Computed properties of YVZr2 (P3m1)

YVZr2 was built from YHfZr2 (P3m1; itself made from HfZr by substitution) by replacing Hf by V.

PBE: plane-wave DFT, gave the structure
MACE-MPA-0: machine-learned potential, relaxed for itself
r2SCAN: meta-GGA DFT, at the PBE geometry

Computing times, on virtual CPUs of a shared Intel Xeon (Granite Rapids) server
Method | k-points | One run
PBE | 10×10×1 | 2.2 min on 2 CPUs
r2SCAN | 10×10×1 | 2.9 min on 2 CPUs
MACE-MPA-0 | n/a | under 1 s on 1 CPU
One run is the wall time to compute the 12-atom cell from scratch, at fixed geometry with those k-points, plus any analysis of its bands, orbitals and charges, which differs between methods.

A machine-learned potential finds that this structure, once disturbed, distorts and gains at least 87 meV per atom. The density of states is a broadened average over interpolated bands, and can be 20% or more from the value at the Fermi level itself. Bulk YVZr2 was computed with parallel spins. At its relaxed geometry under PBE, the lower of two antiparallel starts ends within 15 meV per magnetic atom, so the true order is left open.

The crystal is trigonal (P3m1). Its primitive cell in POSCAR format:
YVZr2
1.0
1.6457 -2.8505 0
-3.2914 0 0
0 0 -29.572
Y Zr V
3 6 3
Direct
0.3333 0.6667 0.5906
0.3333 0.6667 0.2555
0.3333 0.6667 0.0703
0 0 0.9727
0 0 0.8298
0 0 0.6869
0 0 0.495
0 0 0.3528
0 0 0.1628
0.3333 0.6667 0.9027
0.3333 0.6667 0.757
0.3333 0.6667 0.4238

Method | Formation energy (eV/atom) | Spin moment per atom (μB) | Volume per atom (Å³) | Density of states within 0.4 eV of E_F (states/eV per atom)
PBE | 0.281 | 0.40 | 23.12 | 1.30
MACE-MPA-0 | 0.277 | n/a | 22.69 | n/a
r2SCAN | n/a | 0.55 | n/a | 0.95

It has no band gap in PBE, and the states at the Fermi level are mainly Zr d and V d.

At 0 K, MACE-MPA-0 finds it unstable, with imaginary vibration at the zone centre (down to 30i cm⁻¹). In PBE it is unstable against its elements.